Relaxed structures: MgLaNO

One point defect at a time was put into MgLaNO: N vacancy; O vacancy. The perfect cell has 32 atoms. Its lattice was held, and the atoms relaxed.

A neutral N vacancy in MgLaNO (Pmc21), 32-atom cell, spin-polarized, relaxed in HSE06:
31
Lattice="0 6.0614 5.4341 0 -6.0614 5.4341 7.9479 0 -5.4341" pbc="T T T"
O 5.995 2.335 -0.693
N 3.981 -1.084 -0.243
La 4.02 1.268 0.005
Mg 5.957 -1.922 0.051
Mg 5.945 4.158 0.09
O 6.027 -2.32 2.005
O 2.036 -2.288 2.055
O 5.912 3.773 2.055
N 4.109 -4.954 2.489
N 0 1.074 2.546
N 3.839 1.107 2.489
La 0 -1.324 2.682
La 4.032 -1.215 2.687
La 3.916 4.847 2.687
Mg 2.192 -4.146 2.794
Mg 5.981 -4.137 2.798
Mg 1.967 1.924 2.798
Mg 5.756 1.916 2.794
O 1.953 2.335 4.741
O 1.995 -3.806 4.753
O 5.953 2.255 4.753
N 0 -1.13 5.119
N 3.967 -1.084 5.191
N 0 5.011 5.175
La 0 1.203 5.28
La 3.928 1.268 5.439
La 0 -4.756 5.511
Mg 1.991 -1.922 5.485
Mg 2.003 4.158 5.524
O 1.921 -2.32 7.439
La 0 -1.335 8.166

A neutral N vacancy in MgLaNO (Pmc21), 32-atom cell, spin-polarized, relaxed in PBEsol:
31
Lattice="0 5.9801 5.3826 0 -5.9801 5.3826 8.016 0 -5.3826" pbc="T T T"
O 6.043 2.306 -0.687
N 4.015 -1.07 -0.221
Mg 6.008 -1.863 0.036
La 4.05 1.283 -0.008
Mg 5.999 4.141 0.08
O 2.043 -2.255 2.042
O 6.079 -2.288 1.984
O 5.973 3.726 2.042
N 4.125 -4.895 2.481
N 0 1.066 2.546
N 3.891 1.085 2.481
La 0 -1.329 2.657
La 4.064 -1.238 2.653
La 3.952 4.742 2.653
Mg 2.188 -4.126 2.756
Mg 6.023 -4.117 2.759
Mg 1.993 1.863 2.759
Mg 5.828 1.854 2.756
O 2.002 -3.76 4.712
O 6.014 2.22 4.712
O 1.973 2.306 4.695
N 0 -1.105 5.097
N 0 4.944 5.142
N 4.001 -1.07 5.162
La 0 1.231 5.221
Mg 2.008 -1.863 5.418
La 3.966 1.283 5.375
La 0 -4.663 5.461
Mg 2.017 4.141 5.463
O 1.937 -2.288 7.367
La 0 -1.352 8.078

A neutral N vacancy in MgLaNO (Pmc21), 32-atom cell, spin-polarized, relaxed in r2SCAN:
31
Lattice="0 6.0314 5.4646 0 -6.0314 5.4646 7.9602 0 -5.4646" pbc="T T T"
O 6.007 2.355 -0.722
N 3.989 -1.075 -0.233
Mg 5.966 -1.898 0.049
La 4.029 1.283 0.016
Mg 5.956 4.16 0.097
O 2.041 -2.298 2.047
O 6.044 -2.339 1.986
O 5.919 3.734 2.047
N 4.114 -4.936 2.513
N 3.847 1.095 2.513
N 0 1.068 2.579
La 0 -1.335 2.709
La 4.044 -1.23 2.711
La 3.916 4.802 2.711
Mg 2.194 -4.14 2.812
Mg 5.99 -4.137 2.817
Mg 1.97 1.894 2.817
Mg 5.766 1.892 2.812
O 1.953 2.355 4.742
O 1.998 -3.77 4.757
O 5.962 2.261 4.757
N 0 -1.123 5.157
N 3.971 -1.075 5.232
N 0 4.995 5.219
La 0 1.217 5.318
Mg 1.994 -1.898 5.514
La 3.931 1.283 5.48
La 0 -4.704 5.559
Mg 2.004 4.16 5.561
O 1.916 -2.339 7.45
La 0 -1.359 8.224

A neutral O vacancy in MgLaNO (Pmc21), 32-atom cell, relaxed in HSE06 (doubtful: the result may have an error that comes from the set-up or the analysis):
31
Lattice="0 6.0614 5.4341 0 -6.0614 5.4341 7.9479 0 -5.4341" pbc="T T T"
La 7.943 -1.291 -2.726
O 5.961 2.29 -0.699
N 3.984 -1.096 -0.228
N 7.938 -1.096 -0.228
La 3.971 1.278 -0.038
Mg 5.961 -1.914 0.081
Mg 5.961 4.15 0.053
O 1.995 -2.278 2.043
O 5.961 -2.273 2.037
O 1.979 3.784 2.043
O 5.961 3.771 2.006
N 3.967 -4.981 2.47
N 0.007 1.081 2.47
N 3.975 1.124 2.479
N 7.947 1.124 2.479
La 3.976 -1.24 2.684
La 7.946 -1.24 2.684
La 3.979 4.77 2.709
Mg 1.983 -4.13 2.789
Mg 5.961 -4.136 2.763
Mg 1.991 1.932 2.789
Mg 5.961 1.919 2.793
O 1.981 -3.766 4.749
O 1.993 2.295 4.749
N 3.952 -1.095 5.195
N 0.022 4.966 5.195
La 0.044 -4.856 5.445
La 3.93 1.205 5.445
La 0.003 1.278 5.397
Mg 1.973 -1.924 5.514
Mg 2.001 4.138 5.514

A neutral O vacancy in MgLaNO (Pmc21), 32-atom cell, relaxed in PBEsol (doubtful: the result may have an error that comes from the set-up or the analysis):
31
Lattice="0 5.9801 5.3826 0 -5.9801 5.3826 8.016 0 -5.3826" pbc="T T T"
La 8.014 -1.3 -2.713
O 6.012 2.253 -0.683
N 4.023 -1.081 -0.214
N 8.001 -1.081 -0.214
La 4.001 1.292 -0.041
Mg 6.012 4.13 0.044
Mg 6.012 -1.846 0.057
O 6.012 -2.257 1.999
O 2.016 -2.244 2.026
O 1.992 3.736 2.026
O 6.012 3.721 1.996
N 4.003 -4.91 2.46
N 0.005 1.07 2.46
N 4.013 1.108 2.489
N 8.011 1.108 2.489
Mg 2.002 -4.109 2.749
Mg 6.012 -4.121 2.73
La 4.016 -1.262 2.653
La 8.008 -1.262 2.653
Mg 2.006 1.871 2.749
La 4.01 4.68 2.669
Mg 6.012 1.859 2.76
O 1.996 -3.715 4.705
O 2.012 2.265 4.705
N 3.986 -1.079 5.166
N 0.022 4.901 5.166
La 0.007 1.292 5.341
La 0.045 -4.76 5.382
Mg 1.988 -1.86 5.45
La 3.963 1.22 5.382
Mg 2.02 4.12 5.45

A neutral O vacancy in MgLaNO (Pmc21), 32-atom cell, relaxed in r2SCAN (doubtful: the result may have an error that comes from the set-up or the analysis):
31
Lattice="0 6.0314 5.4646 0 -6.0314 5.4646 7.9602 0 -5.4646" pbc="T T T"
La 7.956 -1.301 -2.735
O 5.97 2.3 -0.721
N 3.993 -1.088 -0.222
N 7.947 -1.088 -0.222
La 3.974 1.294 -0.025
Mg 5.97 -1.88 0.077
Mg 5.97 4.146 0.057
O 2 -2.288 2.03
O 5.97 -2.294 2.014
O 5.97 3.729 1.997
N 3.977 -4.955 2.494
N 0.003 1.076 2.494
N 3.982 1.115 2.508
N 7.959 1.115 2.508
La 3.985 -1.258 2.71
La 7.956 -1.258 2.71
La 3.984 4.73 2.73
Mg 1.989 -4.127 2.805
Mg 5.97 -4.135 2.788
Mg 1.991 1.905 2.805
Mg 5.97 1.894 2.816
O 1.984 -3.722 4.75
O 1.997 2.31 4.75
N 3.96 -1.086 5.235
N 0.02 4.945 5.235
La 0.006 1.294 5.44
La 0.044 -4.809 5.483
Mg 1.976 -1.894 5.545
La 3.937 1.223 5.483
Mg 2.004 4.137 5.545
O 1.98 -2.288 7.494
